Relaxed structures: SrAl2Te4

Films of SrAl2Te4 with (100) faces were cut to different thicknesses. Each has the bulk's composition, and bare surfaces. Indices refer to the conventional cell of the ordered crystal (I422). The in-plane lattice was held at the bulk's, and all atoms relaxed.

SrAl2Te4 (I422), relaxed in HSE06 (VASP):
{"group": "I422", "cell": {"a": 8.368, "c": 6.692}, "sites": [["Al", "4c", 0, 0.5, 0], ["Sr", "2a", 0, 0, 0], ["Te", "8j", 0.1712, 0.3288, 0.75]]}

The (100) surface of SrAl2Te4 (I422), 4.1 Å film, relaxed in HSE06 (VASP):
7
Lattice="6.6924 0 0 0 8.3629 0 0 0 15.8982" pbc="T T F"
Te 5.003 1.526 6.591
Te 1.69 6.837 6.591
Al 0 0 7.949
Al 3.346 0 7.949
Sr 3.346 4.181 7.949
Te 1.69 1.526 9.307
Te 5.003 6.837 9.307

The (100) surface of SrAl2Te4 (I422), 4.1 Å film, relaxed in PBEsol (GPAW):
7
Lattice="6.6371 0 0 0 8.2001 0 0 0 15.8982" pbc="T T F"
Te 4.965 1.522 6.566
Te 1.672 6.678 6.566
Al 0 0 7.949
Al 3.319 0 7.949
Sr 3.319 4.1 7.949
Te 1.672 1.522 9.332
Te 4.965 6.678 9.332

The (100) surface of SrAl2Te4 (I422), 4.1 Å film, relaxed in r2SCAN (VASP):
7
Lattice="6.7154 0 0 0 8.4041 0 0 0 15.8982" pbc="T T F"
Te 5.021 1.537 6.596
Te 1.694 6.867 6.596
Al 0 0 7.949
Al 3.358 0 7.949
Sr 3.358 4.202 7.949
Te 1.694 1.537 9.302
Te 5.021 6.867 9.302

The (100) surface of SrAl2Te4 (I422), 8.2 Å film, relaxed in HSE06 (VASP):
14
Lattice="6.6924 0 0 0 8.3629 0 0 0 20.0041" pbc="T T F"
Te 4.945 1.546 6.388
Te 1.748 6.817 6.388
Al 0 0 7.615
Al 3.346 0 7.76
Sr 3.346 4.181 8.214
Te 1.617 1.431 9.156
Te 5.075 6.932 9.156
Te 4.963 2.751 10.848
Te 1.729 5.612 10.848
Sr 0 0 11.79
Al 0 4.181 12.244
Al 3.346 4.181 12.389
Te 1.598 2.636 13.616
Te 5.094 5.727 13.616

The (100) surface of SrAl2Te4 (I422), 8.2 Å film, relaxed in PBEsol (GPAW):
14
Lattice="6.6371 0 0 0 8.2001 0 0 0 20.0041" pbc="T T F"
Te 4.905 1.531 6.428
Te 1.732 6.669 6.428
Al 0 0 7.699
Al 3.319 0 7.84
Sr 3.319 4.1 8.177
Te 1.603 1.446 9.247
Te 5.034 6.754 9.247
Te 4.922 2.654 10.757
Te 1.715 5.546 10.757
Sr 0 0 11.827
Al 0 4.1 12.164
Al 3.319 4.1 12.305
Te 1.587 2.569 13.576
Te 5.05 5.631 13.576

The (100) surface of SrAl2Te4 (I422), 8.2 Å film, relaxed in r2SCAN (VASP):
14
Lattice="6.7154 0 0 0 8.4041 0 0 0 20.0041" pbc="T T F"
Te 4.965 1.553 6.381
Te 1.751 6.851 6.381
Al 0 0 7.608
Al 3.358 0 7.746
Sr 3.358 4.202 8.215
Te 1.625 1.436 9.146
Te 5.09 6.968 9.146
Te 4.983 2.766 10.858
Te 1.732 5.638 10.858
Sr 0 0 11.789
Al 0 4.202 12.258
Al 3.358 4.202 12.396
Te 1.607 2.649 13.623
Te 5.108 5.755 13.623

The (100) surface of SrAl2Te4 (I422), 12.3 Å film, relaxed in HSE06 (VASP):
21
Lattice="6.6924 0 0 0 8.3629 0 0 0 24.11" pbc="T T F"
Te 4.953 1.515 6.355
Te 1.74 6.848 6.355
Al 0 0 7.638
Al 3.346 0 7.758
Sr 3.346 4.181 8.065
Te 1.628 1.423 9.173
Te 5.065 6.94 9.173
Te 5.02 2.721 10.651
Te 1.672 5.642 10.651
Sr 0 0 12.055
Al 0 4.181 12.055
Al 3.346 4.181 12.055
Te 1.672 2.721 13.459
Te 5.02 5.642 13.459
Te 5.065 1.423 14.937
Te 1.628 6.94 14.937
Sr 3.346 4.181 16.045
Al 3.346 0 16.352
Al 0 0 16.472
Te 1.74 1.515 17.755
Te 4.953 6.848 17.755

The (100) surface of SrAl2Te4 (I422), 12.3 Å film, relaxed in PBEsol (GPAW):
21
Lattice="6.6371 0 0 0 8.2001 0 0 0 24.11" pbc="T T F"
Te 4.913 1.505 6.435
Te 1.724 6.696 6.435
Al 0 0 7.751
Al 3.319 0 7.872
Sr 3.319 4.1 8.11
Te 1.613 1.438 9.297
Te 5.024 6.762 9.297
Te 4.978 2.628 10.631
Te 1.659 5.572 10.631
Sr 0 0 12.055
Al 0 4.1 12.055
Al 3.319 4.1 12.055
Te 1.659 2.628 13.479
Te 4.978 5.572 13.479
Te 5.024 1.438 14.813
Te 1.613 6.762 14.813
Sr 3.319 4.1 16
Al 3.319 0 16.238
Al 0 0 16.359
Te 1.724 1.505 17.675
Te 4.913 6.696 17.675

The (100) surface of SrAl2Te4 (I422), 12.3 Å film, relaxed in r2SCAN (VASP):
21
Lattice="6.7154 0 0 0 8.4041 0 0 0 24.11" pbc="T T F"
Te 4.973 1.524 6.343
Te 1.743 6.88 6.343
Al 0 0 7.625
Al 3.358 0 7.74
Sr 3.358 4.202 8.058
Te 1.635 1.427 9.158
Te 5.08 6.977 9.158
Te 5.037 2.737 10.652
Te 1.678 5.667 10.652
Sr 0 0 12.055
Al 0 4.202 12.055
Al 3.358 4.202 12.055
Te 1.678 2.737 13.458
Te 5.037 5.667 13.458
Te 5.08 1.427 14.952
Te 1.635 6.977 14.952
Sr 3.358 4.202 16.052
Al 3.358 0 16.37
Al 0 0 16.485
Te 1.743 1.524 17.767
Te 4.973 6.88 17.767

The (100) surface of SrAl2Te4 (I422), 16.4 Å film, relaxed in HSE06 (VASP):
28
Lattice="6.6924 0 0 0 8.3629 0 0 0 28.2159" pbc="T T F"
Te 4.952 1.513 6.342
Te 1.74 6.85 6.342
Al 0 0 7.621
Al 3.346 0 7.744
Sr 3.346 4.181 8.055
Te 1.627 1.425 9.154
Te 5.065 6.938 9.154
Te 5.015 2.741 10.639
Te 1.677 5.622 10.639
Sr 0 0 11.959
Al 0 4.181 12.058
Al 3.346 4.181 12.073
Te 1.668 2.733 13.473
Te 5.025 5.63 13.473
Te 5.014 1.449 14.743
Te 1.679 6.914 14.743
Al 0 0 16.143
Al 3.346 0 16.158
Sr 3.346 4.181 16.256
Te 1.669 1.441 17.577
Te 5.024 6.922 17.577
Te 4.974 2.757 19.062
Te 1.719 5.606 19.062
Sr 0 0 20.161
Al 0 4.181 20.472
Al 3.346 4.181 20.595
Te 1.606 2.669 21.874
Te 5.086 5.694 21.874

The (100) surface of SrAl2Te4 (I422), 16.4 Å film, relaxed in PBEsol (GPAW):
28
Lattice="6.6371 0 0 0 8.2001 0 0 0 28.2159" pbc="T T F"
Te 4.913 1.506 6.432
Te 1.725 6.694 6.432
Al 0 0 7.745
Al 3.319 0 7.866
Sr 3.319 4.1 8.11
Te 1.613 1.441 9.289
Te 5.024 6.759 9.289
Te 4.974 2.644 10.637
Te 1.663 5.556 10.637
Sr 0 0 12.013
Al 0 4.1 12.076
Al 3.319 4.1 12.086
Te 1.656 2.64 13.514
Te 4.981 5.56 13.514
Te 4.975 1.46 14.702
Te 1.662 6.74 14.702
Al 0 0 16.129
Al 3.319 0 16.14
Sr 3.319 4.1 16.203
Te 1.655 1.456 17.579
Te 4.982 6.744 17.579
Te 4.932 2.659 18.927
Te 1.705 5.541 18.927
Sr 0 0 20.106
Al 0 4.1 20.35
Al 3.319 4.1 20.471
Te 1.594 2.594 21.784
Te 5.043 5.606 21.784

The (100) surface of SrAl2Te4 (I422), 16.4 Å film, relaxed in r2SCAN (VASP):
28
Lattice="6.7154 0 0 0 8.4041 0 0 0 28.2159" pbc="T T F"
Te 4.972 1.525 6.294
Te 1.743 6.879 6.294
Al 0 0 7.572
Al 3.358 0 7.688
Sr 3.358 4.202 8.018
Te 1.635 1.429 9.105
Te 5.081 6.975 9.105
Te 5.032 2.756 10.611
Te 1.683 5.648 10.611
Sr 0 0 11.94
Al 0 4.202 12.033
Al 3.358 4.202 12.047
Te 1.675 2.752 13.453
Te 5.041 5.652 13.453
Te 5.032 1.45 14.763
Te 1.683 6.954 14.763
Al 0 0 16.168
Al 3.358 0 16.183
Sr 3.358 4.202 16.276
Te 1.674 1.446 17.604
Te 5.041 6.958 17.604
Te 4.993 2.773 19.111
Te 1.723 5.631 19.111
Sr 0 0 20.198
Al 0 4.202 20.528
Al 3.358 4.202 20.644
Te 1.614 2.677 21.922
Te 5.101 5.727 21.922
